Relaxed structures from a DFT study of interstitial Li in C (Fd-3m)

They can include metastable forms and reference structures, such as a clean host or a free molecule. Learned potentials proposed many of the starting structures, and made any amorphous part.

A periodic cell (C128Li, charge -1), relaxed in HSE06:
129
Lattice="7.1195 -7.1195 0 7.1195 0 7.1195 0 -7.1195 7.1195" pbc="T T T"
C 6.674 -5.785 1.337
C 4.895 -4.007 1.337
C 3.111 -2.239 1.328
C 1.322 -0.45 1.328
C 7.56 -8.457 2.225
C 5.782 -6.675 2.227
C 4.004 -4.897 2.227
C 2.222 -3.118 2.225
C 6.673 -7.564 3.116
C 4.895 -5.786 3.118
C 8.446 -5.791 3.111
C 3.116 -4.007 3.116
C 6.674 -4.007 3.116
C 1.346 -2.217 3.119
C 4.89 -2.235 3.11
C 3.057 -0.503 3.097
C 7.6 -10.199 3.995
C 9.324 -8.474 3.999
C 5.788 -8.45 4.01
C 4.003 -6.676 4.007
C 7.559 -6.675 4.006
C 2.229 -4.891 4.009
C 5.783 -4.896 4.008
C 4.003 -3.119 4.006
C 6.689 -9.325 4.904
C 4.896 -7.564 4.896
C 8.45 -7.568 4.895
C 3.116 -5.784 4.896
C 6.672 -5.787 4.898
C 10.2 -5.799 4.883
C 1.355 -3.992 4.902
C 4.893 -4.008 4.898
C 8.452 -4.007 4.894
C 3.112 -2.231 4.896
C 6.672 -2.229 4.893
C 4.881 -0.48 4.883
C 7.602 -12.009 5.818
C 5.79 -10.193 5.822
C 9.352 -10.233 5.792
C 4.005 -8.454 5.787
C 11.12 -8.464 5.786
C 7.566 -8.445 5.791
C 2.224 -6.673 5.787
C 5.781 -6.675 5.79
C 9.334 -6.679 5.786
C 4.003 -4.897 5.789
C 7.56 -4.896 5.787
C 5.782 -3.119 5.788
C 6.685 -11.113 6.691
C 4.903 -9.328 6.691
C 8.458 -9.342 6.681
C 3.113 -7.567 6.67
C 6.674 -7.563 6.682
C 10.234 -7.566 6.675
C 1.351 -5.779 6.688
C 4.893 -5.789 6.677
C 8.448 -5.789 6.679
C 12.014 -5.783 6.69
C 3.118 -4.007 6.682
C 6.67 -4.011 6.679
C 10.23 -4.001 6.678
C 4.892 -2.233 6.68
C 8.453 -2.228 6.672
C 6.679 -0.45 6.675
C 7.564 -13.793 7.563
C 5.788 -12.009 7.572
C 9.337 -12.021 7.563
C 4.005 -10.234 7.564
C 7.567 -10.231 7.579
C 11.127 -10.244 7.578
C 2.22 -8.459 7.56
C 5.776 -8.462 7.561
C 9.343 -8.455 7.571
C 12.903 -8.459 7.565
C 3.997 -6.683 7.558
C 7.555 -6.673 7.577
C 11.122 -6.676 7.569
C 5.78 -4.901 7.574
C 9.338 -4.896 7.567
C 7.56 -3.119 7.565
C 4.897 -7.593 8.432
C 3.09 -5.782 8.434
C 8.459 -11.126 8.46
C 6.674 -9.342 8.46
C 10.237 -9.348 8.462
C 8.452 -7.564 8.462
C 12.015 -7.567 8.456
C 6.658 -5.789 8.472
C 10.233 -5.785 8.456
C 4.895 -4.024 8.473
C 8.451 -4.009 8.458
C 6.671 -2.229 8.457
C 9.32 -13.806 9.33
C 11.099 -12.059 9.328
C 7.562 -12.016 9.346
C 5.782 -10.236 9.346
C 3.991 -8.478 9.33
C 11.126 -8.456 9.349
C 5.74 -6.705 9.326
C 9.342 -6.672 9.348
C 9.35 -10.24 9.355
C 12.907 -10.239 9.354
C 7.559 -8.451 9.354
C 7.556 -4.892 9.352
C 4.706 -5.987 10.052
C 10.25 -11.139 10.242
C 8.456 -9.345 10.238
C 12.02 -9.344 10.237
C 6.662 -7.553 10.237
C 10.234 -7.565 10.236
C 8.455 -5.78 10.235
C 6.721 -3.957 10.252
C 11.039 -13.884 11.023
C 9.337 -12.019 11.122
C 7.562 -10.236 11.126
C 11.142 -10.236 11.128
C 5.778 -8.463 11.12
C 9.343 -8.453 11.129
C 7.559 -6.656 11.124
C 13.158 -11.746 11.312
Li 12.068 -12.843 11.751
C 12.085 -11.048 12.041
C 10.242 -9.346 12.013
C 8.451 -7.558 12.012
C 6.746 -5.717 12.041
C 12.921 -13.808 12.92
C 11.107 -11.994 12.922
C 9.342 -10.234 12.901
C 7.563 -8.456 12.9

A periodic cell (C128Li, charge +1), relaxed in DD-RSH-CAM:
129
Lattice="7.1195 -7.1195 0 7.1195 0 7.1195 0 -7.1195 7.1195" pbc="T T T"
C 6.678 -5.786 1.341
C 4.895 -4.002 1.341
C 3.115 -2.225 1.335
C 1.336 -0.446 1.335
C 7.563 -8.454 2.226
C 5.784 -6.675 2.228
C 4.004 -4.895 2.228
C 2.225 -3.116 2.226
C 6.675 -7.564 3.116
C 4.895 -5.785 3.116
C 8.449 -5.786 3.112
C 3.116 -4.006 3.116
C 6.674 -4.006 3.116
C 1.336 -2.225 3.114
C 4.895 -2.231 3.112
C 3.095 -0.466 3.094
C 7.571 -10.228 4.004
C 5.784 -8.451 4.005
C 9.337 -8.462 4.004
C 4.004 -6.675 4.005
C 7.56 -6.675 4.005
C 2.227 -4.895 4.005
C 5.783 -4.896 4.005
C 4.004 -3.118 4.005
C 6.678 -9.339 4.894
C 4.895 -7.564 4.895
C 8.449 -7.568 4.894
C 3.117 -5.785 4.895
C 6.673 -5.785 4.895
C 10.181 -5.785 4.895
C 1.342 -4.002 4.894
C 4.895 -4.007 4.895
C 8.449 -4.002 4.896
C 3.112 -2.231 4.894
C 6.678 -2.231 4.896
C 4.895 -0.498 4.896
C 7.577 -12.009 5.79
C 5.789 -10.221 5.789
C 9.344 -10.235 5.785
C 4.003 -8.452 5.785
C 7.562 -8.454 5.785
C 11.117 -8.469 5.79
C 2.227 -6.675 5.785
C 5.783 -6.675 5.784
C 9.329 -6.681 5.79
C 4.004 -4.896 5.784
C 7.56 -4.895 5.785
C 5.784 -3.119 5.785
C 6.676 -11.124 6.675
C 4.895 -9.339 6.677
C 8.455 -9.345 6.674
C 3.116 -7.564 6.674
C 6.674 -7.564 6.674
C 10.233 -7.566 6.676
C 1.341 -5.786 6.678
C 4.895 -5.785 6.673
C 8.449 -5.784 6.678
C 12.015 -5.787 6.727
C 3.116 -4.006 6.673
C 6.675 -4.006 6.674
C 10.215 -3.985 6.695
C 4.896 -2.232 6.678
C 8.455 -2.225 6.676
C 6.696 -0.466 6.696
C 7.571 -13.795 7.572
C 5.789 -12.01 7.579
C 9.344 -12.014 7.564
C 4.003 -10.228 7.571
C 7.564 -10.234 7.566
C 11.122 -10.235 7.564
C 2.225 -8.454 7.564
C 5.784 -8.454 7.564
C 9.342 -8.456 7.566
C 12.903 -8.462 7.572
C 4.004 -6.675 7.561
C 7.562 -6.676 7.564
C 11.117 -6.681 7.579
C 5.784 -4.895 7.561
C 9.337 -4.895 7.572
C 7.563 -3.116 7.564
C 4.894 -7.568 8.449
C 3.112 -5.786 8.448
C 6.678 -5.784 8.449
C 4.896 -4.002 8.448
C 8.455 -11.125 8.454
C 6.675 -9.345 8.454
C 10.235 -9.345 8.455
C 8.455 -7.565 8.455
C 12.016 -7.568 8.461
C 10.232 -5.785 8.461
C 8.456 -4.004 8.455
C 6.677 -2.225 8.454
C 9.337 -13.795 9.338
C 7.562 -12.014 9.345
C 11.117 -12.009 9.33
C 5.784 -10.235 9.345
C 9.342 -10.234 9.343
C 12.904 -10.227 9.337
C 4.003 -8.461 9.338
C 7.564 -8.456 9.344
C 11.122 -8.454 9.345
C 5.788 -6.68 9.33
C 9.344 -6.676 9.345
C 7.571 -4.894 9.337
C 10.233 -11.124 10.233
C 8.455 -9.345 10.235
C 12.016 -9.339 10.231
C 6.676 -7.565 10.234
C 10.236 -7.564 10.235
C 4.895 -5.784 10.181
C 8.461 -5.784 10.231
C 6.696 -3.984 10.214
C 11.074 -13.842 11.076
C 9.329 -12.009 11.119
C 12.952 -11.964 11.074
C 7.563 -10.235 11.124
C 11.117 -10.221 11.118
C 5.789 -8.469 11.12
C 9.343 -8.454 11.123
C 7.578 -6.68 11.119
Li 12.014 -12.905 12.014
C 12.015 -11.073 12.013
C 10.232 -9.339 12.015
C 8.461 -7.568 12.015
C 6.727 -5.785 12.014
C 9.337 -10.228 12.905
C 7.571 -8.462 12.905
C 12.953 -13.844 12.955
C 11.075 -11.967 12.952

A periodic cell (C128Li, net moment 1 μB), relaxed in DD-RSH-CAM:
129
Lattice="7.1195 -7.1195 0 7.1195 0 7.1195 0 -7.1195 7.1195" pbc="T T T"
C 6.676 -5.784 1.338
C 4.896 -4.005 1.338
C 3.112 -2.234 1.33
C 1.327 -0.449 1.329
C 7.561 -8.456 2.225
C 5.784 -6.674 2.227
C 4.004 -4.895 2.226
C 2.224 -3.117 2.225
C 6.674 -7.564 3.115
C 4.894 -5.785 3.116
C 8.448 -5.788 3.112
C 3.116 -4.007 3.116
C 6.674 -4.006 3.115
C 1.341 -2.221 3.118
C 4.893 -2.234 3.112
C 3.071 -0.49 3.094
C 7.591 -10.207 4.001
C 9.329 -8.469 3.999
C 5.786 -8.449 4.007
C 4.004 -6.675 4.007
C 7.56 -6.675 4.005
C 2.228 -4.893 4.008
C 5.783 -4.896 4.006
C 4.002 -3.119 4.005
C 6.686 -9.328 4.901
C 4.895 -7.564 4.896
C 8.451 -7.568 4.894
C 3.117 -5.785 4.896
C 6.673 -5.787 4.896
C 10.191 -5.795 4.887
C 1.352 -3.994 4.9
C 4.894 -4.008 4.895
C 8.451 -4.005 4.895
C 3.113 -2.23 4.895
C 6.674 -2.23 4.895
C 4.886 -0.489 4.888
C 7.594 -12.006 5.808
C 5.793 -10.202 5.811
C 9.351 -10.233 5.79
C 4.004 -8.454 5.787
C 11.119 -8.467 5.789
C 7.565 -8.447 5.789
C 2.224 -6.673 5.786
C 5.782 -6.675 5.787
C 9.331 -6.679 5.788
C 4.004 -4.896 5.787
C 7.559 -4.896 5.785
C 5.783 -3.121 5.786
C 6.683 -11.117 6.688
C 4.902 -9.334 6.685
C 8.458 -9.342 6.678
C 3.113 -7.566 6.67
C 6.674 -7.563 6.679
C 10.235 -7.565 6.675
C 1.346 -5.779 6.683
C 4.894 -5.787 6.674
C 8.447 -5.785 6.68
C 12.014 -5.785 6.703
C 3.118 -4.007 6.68
C 6.673 -4.008 6.678
C 10.225 -3.995 6.684
C 4.896 -2.233 6.68
C 8.453 -2.227 6.671
C 6.685 -0.456 6.682
C 7.565 -13.794 7.565
C 5.787 -12.011 7.573
C 9.341 -12.019 7.564
C 4.005 -10.232 7.566
C 7.568 -10.23 7.574
C 11.127 -10.241 7.573
C 2.221 -8.458 7.56
C 5.779 -8.458 7.563
C 9.344 -8.455 7.568
C 12.901 -8.458 7.569
C 3.998 -6.68 7.557
C 7.557 -6.672 7.572
C 11.12 -6.677 7.572
C 5.781 -4.898 7.568
C 9.34 -4.897 7.57
C 7.562 -3.117 7.565
C 4.893 -7.585 8.436
C 3.097 -5.786 8.438
C 8.458 -11.126 8.458
C 6.675 -9.342 8.458
C 10.237 -9.347 8.458
C 8.452 -7.564 8.457
C 12.013 -7.566 8.46
C 6.664 -5.785 8.463
C 10.233 -5.787 8.46
C 4.897 -4.016 8.464
C 8.454 -4.008 8.456
C 6.673 -2.227 8.455
C 9.324 -13.803 9.332
C 7.562 -12.016 9.346
C 11.104 -12.04 9.327
C 5.783 -10.235 9.345
C 9.347 -10.237 9.35
C 12.905 -10.232 9.348
C 3.995 -8.474 9.332
C 11.124 -8.457 9.348
C 5.756 -6.699 9.324
C 9.341 -6.675 9.347
C 7.564 -4.893 9.348
C 7.561 -8.452 9.351
C 4.768 -5.919 10.097
C 10.242 -11.135 10.238
C 8.455 -9.347 10.238
C 12.018 -9.341 10.236
C 6.665 -7.558 10.237
C 10.237 -7.563 10.236
C 8.458 -5.781 10.234
C 6.716 -3.963 10.238
C 11.05 -13.87 11.043
C 9.334 -12.015 11.123
C 7.561 -10.237 11.126
C 11.133 -10.231 11.124
C 5.782 -8.465 11.121
C 9.343 -8.453 11.124
C 7.567 -6.664 11.122
C 13.083 -11.827 11.223
Li 12.04 -12.876 11.868
C 12.059 -11.055 12.033
C 10.238 -9.342 12.012
C 8.456 -7.561 12.012
C 6.741 -5.743 12.032
C 12.934 -13.821 12.935
C 11.097 -11.983 12.933
C 9.341 -10.232 12.901
C 7.566 -8.458 12.901

A periodic cell (C128Li, charge -1), relaxed in DD-RSH-CAM:
129
Lattice="7.1195 -7.1195 0 7.1195 0 7.1195 0 -7.1195 7.1195" pbc="T T T"
C 6.674 -5.785 1.337
C 4.895 -4.007 1.337
C 3.112 -2.239 1.329
C 1.323 -0.45 1.328
C 7.56 -8.457 2.225
C 5.782 -6.675 2.227
C 4.003 -4.897 2.227
C 2.222 -3.118 2.226
C 6.673 -7.564 3.116
C 4.895 -5.786 3.118
C 8.446 -5.791 3.111
C 3.116 -4.007 3.116
C 6.674 -4.006 3.116
C 1.346 -2.217 3.12
C 4.891 -2.235 3.11
C 3.059 -0.501 3.098
C 7.599 -10.2 3.994
C 9.324 -8.473 3.999
C 5.787 -8.45 4.01
C 4.003 -6.676 4.007
C 7.559 -6.675 4.006
C 2.229 -4.891 4.008
C 5.783 -4.896 4.008
C 4.003 -3.12 4.006
C 6.688 -9.326 4.903
C 4.896 -7.564 4.896
C 8.45 -7.568 4.895
C 3.116 -5.784 4.896
C 6.672 -5.787 4.898
C 10.201 -5.798 4.883
C 1.355 -3.993 4.901
C 4.894 -4.008 4.898
C 8.452 -4.007 4.894
C 3.112 -2.231 4.896
C 6.673 -2.228 4.893
C 4.882 -0.48 4.883
C 7.601 -12.009 5.817
C 5.789 -10.194 5.821
C 9.351 -10.233 5.791
C 4.005 -8.453 5.787
C 11.12 -8.464 5.785
C 7.565 -8.445 5.791
C 2.224 -6.673 5.787
C 5.781 -6.675 5.79
C 9.334 -6.679 5.785
C 4.003 -4.897 5.789
C 7.56 -4.896 5.787
C 5.783 -3.119 5.788
C 6.685 -11.114 6.69
C 4.903 -9.328 6.691
C 8.458 -9.342 6.681
C 3.113 -7.567 6.67
C 6.673 -7.563 6.681
C 10.234 -7.566 6.675
C 1.351 -5.778 6.687
C 4.893 -5.789 6.677
C 8.448 -5.789 6.679
C 12.014 -5.783 6.69
C 3.118 -4.007 6.682
C 6.67 -4.011 6.679
C 10.23 -4.001 6.678
C 4.892 -2.233 6.68
C 8.453 -2.228 6.672
C 6.679 -0.449 6.675
C 7.564 -13.793 7.563
C 5.787 -12.009 7.572
C 9.337 -12.021 7.563
C 4.005 -10.234 7.564
C 7.567 -10.231 7.578
C 11.127 -10.244 7.578
C 2.22 -8.459 7.56
C 5.776 -8.462 7.561
C 9.343 -8.455 7.571
C 12.903 -8.459 7.566
C 3.997 -6.682 7.558
C 7.554 -6.673 7.576
C 11.122 -6.676 7.569
C 5.78 -4.901 7.574
C 9.338 -4.896 7.567
C 7.56 -3.119 7.565
C 4.898 -7.592 8.432
C 3.091 -5.782 8.435
C 8.459 -11.126 8.46
C 6.674 -9.342 8.46
C 10.237 -9.348 8.462
C 8.452 -7.564 8.461
C 12.015 -7.567 8.456
C 6.658 -5.789 8.472
C 10.233 -5.785 8.456
C 4.895 -4.024 8.473
C 8.451 -4.009 8.458
C 6.671 -2.229 8.457
C 9.321 -13.805 9.331
C 11.099 -12.06 9.328
C 7.562 -12.016 9.346
C 5.782 -10.237 9.346
C 3.992 -8.477 9.33
C 11.126 -8.456 9.349
C 5.739 -6.705 9.326
C 9.342 -6.672 9.348
C 9.35 -10.241 9.355
C 12.907 -10.24 9.354
C 7.558 -8.451 9.353
C 7.556 -4.892 9.353
C 4.71 -5.985 10.054
C 10.251 -11.14 10.241
C 8.456 -9.345 10.238
C 12.02 -9.344 10.237
C 6.662 -7.553 10.237
C 10.234 -7.565 10.236
C 8.454 -5.78 10.235
C 6.721 -3.957 10.253
C 11.04 -13.883 11.023
C 9.337 -12.019 11.122
C 7.562 -10.236 11.126
C 11.142 -10.236 11.128
C 5.779 -8.462 11.12
C 9.343 -8.453 11.129
C 7.559 -6.655 11.123
C 13.154 -11.748 11.309
Li 12.066 -12.844 11.754
C 12.086 -11.048 12.041
C 10.242 -9.346 12.013
C 8.451 -7.558 12.012
C 6.745 -5.717 12.04
C 12.921 -13.808 12.92
C 11.108 -11.994 12.922
C 9.342 -10.234 12.901
C 7.563 -8.456 12.9

A periodic cell (C128Li, atomic moments summing to 0.6 μB), relaxed in r2SCAN:
129
Lattice="7.1195 -7.1195 0 7.1195 0 7.1195 0 -7.1195 7.1195" pbc="T T T"
C 6.677 -5.789 1.338
C 4.896 -4.008 1.334
C 3.118 -2.222 1.333
C 1.334 -0.441 1.331
C 7.565 -8.452 2.224
C 5.781 -6.677 2.229
C 4.003 -4.896 2.227
C 2.228 -3.112 2.222
C 6.675 -7.562 3.115
C 4.895 -5.785 3.117
C 8.453 -5.785 3.111
C 3.121 -4.003 3.112
C 6.674 -4.004 3.115
C 1.342 -2.215 3.111
C 4.896 -2.225 3.116
C 3.107 -0.455 3.104
C 7.577 -10.215 3.996
C 5.783 -8.45 4.004
C 9.341 -8.457 4.005
C 4.001 -6.673 4.006
C 7.561 -6.674 4.004
C 2.231 -4.889 3.999
C 5.782 -4.894 4.005
C 4.003 -3.117 4.005
C 6.681 -9.334 4.89
C 4.894 -7.562 4.894
C 8.452 -7.564 4.894
C 3.115 -5.782 4.892
C 6.674 -5.784 4.894
C 10.202 -5.785 4.894
C 1.357 -3.982 4.894
C 4.895 -4.006 4.895
C 8.453 -4.002 4.895
C 3.105 -2.237 4.898
C 6.676 -2.228 4.898
C 4.876 -0.516 4.942
C 7.583 -11.992 5.754
C 5.789 -10.222 5.784
C 9.346 -10.229 5.781
C 4 -8.451 5.783
C 7.563 -8.453 5.784
C 11.095 -8.49 5.793
C 2.218 -6.671 5.781
C 5.781 -6.673 5.783
C 9.332 -6.681 5.79
C 4.001 -4.896 5.782
C 7.561 -4.894 5.783
C 5.781 -3.12 5.786
C 12.794 -6.867 5.974
C 6.673 -11.132 6.664
C 4.896 -9.338 6.673
C 8.451 -9.347 6.674
C 3.114 -7.56 6.67
C 6.674 -7.563 6.672
C 10.223 -7.573 6.683
C 1.329 -5.782 6.663
C 4.893 -5.784 6.672
C 8.452 -5.784 6.674
C 11.997 -5.832 6.745
C 3.112 -4.006 6.673
C 6.675 -4.005 6.673
C 10.227 -3.993 6.684
C 4.891 -2.241 6.684
C 8.455 -2.221 6.671
C 6.67 -0.486 6.715
C 7.56 -13.797 7.562
C 5.785 -12.026 7.57
C 9.336 -12.015 7.558
C 4.005 -10.23 7.566
C 7.556 -10.238 7.561
C 11.118 -10.241 7.566
C 2.225 -8.451 7.561
C 5.782 -8.454 7.563
C 9.332 -8.459 7.568
C 12.907 -8.486 7.595
C 4.001 -6.674 7.561
C 7.562 -6.675 7.561
C 11.095 -6.683 7.599
C 5.783 -4.895 7.559
C 9.341 -4.895 7.566
C 7.564 -3.114 7.561
C 4.896 -7.564 8.448
C 3.111 -5.781 8.447
C 6.681 -5.78 8.445
C 4.895 -4.002 8.448
C 8.461 -4.001 8.445
C 8.45 -11.125 8.452
C 6.673 -9.344 8.455
C 10.23 -9.347 8.456
C 8.45 -7.564 8.456
C 12.01 -7.575 8.471
C 10.225 -5.787 8.466
C 6.676 -2.23 8.46
C 9.34 -13.794 9.337
C 7.56 -12.016 9.345
C 11.12 -12.01 9.333
C 5.78 -10.236 9.344
C 9.337 -10.234 9.344
C 12.905 -10.22 9.329
C 4.005 -8.457 9.34
C 7.556 -8.451 9.348
C 5.788 -6.675 9.331
C 9.346 -6.673 9.339
C 7.577 -4.886 9.325
C 11.117 -8.457 9.35
C 10.233 -11.122 10.232
C 8.45 -9.342 10.236
C 12.015 -9.338 10.231
C 6.672 -7.554 10.243
C 10.232 -7.563 10.236
C 4.905 -5.776 10.186
C 8.475 -5.784 10.212
C 6.698 -3.957 10.187
C 12.99 -11.935 11.046
C 11.09 -13.826 11.098
C 9.334 -12.011 11.12
C 7.56 -10.235 11.126
C 11.12 -10.224 11.119
C 5.784 -8.461 11.135
C 9.335 -8.449 11.125
C 7.583 -6.646 11.103
C 6.821 -5.647 11.879
Li 12.161 -12.931 12.04
C 12.023 -11.076 12.006
C 10.23 -9.337 12.012
C 8.448 -7.554 12.013
C 11.089 -11.987 12.935
C 9.34 -10.228 12.903
C 7.56 -8.455 12.906
